Relaxed structures: IrO2

A uniaxial stress strained IrO2 along [100]. Positive strain is tensile. The atoms and the rest of the lattice relaxed, so that the only stress is the imposed one.

IrO2 (P42/mnm), -0.8% uniaxial strain along [100], relaxed in PBE (VASP):
{"group": "Pnnm", "cell": {"a": 4.504, "b": 4.568, "c": 3.191}, "sites": [["Ir", "2a", 0, 0, 0], ["O", "4g", 0.1927, 0.8098, 0.5]]}

IrO2 (P42/mnm), -1.6% uniaxial strain along [100], relaxed in PBE (VASP):
{"group": "Pnnm", "cell": {"a": 4.468, "b": 4.595, "c": 3.193}, "sites": [["Ir", "2a", 0, 0, 0], ["O", "4g", 0.1939, 0.8112, 0.5]]}

IrO2 (P42/mnm), -2.4% uniaxial strain along [100], relaxed in PBE (VASP):
{"group": "Pnnm", "cell": {"a": 4.431, "b": 4.622, "c": 3.195}, "sites": [["Ir", "2a", 0, 0, 0], ["O", "4g", 0.1951, 0.8124, 0.5]]}

IrO2 (P42/mnm), -2.4% uniaxial strain along [100], other dimensions held, relaxed in PBE (VASP):
{"group": "Pnnm", "cell": {"a": 4.431, "b": 4.54, "c": 3.189}, "sites": [["Ir", "2a", 0, 0, 0], ["O", "4g", 0.1935, 0.8118, 0.5]]}
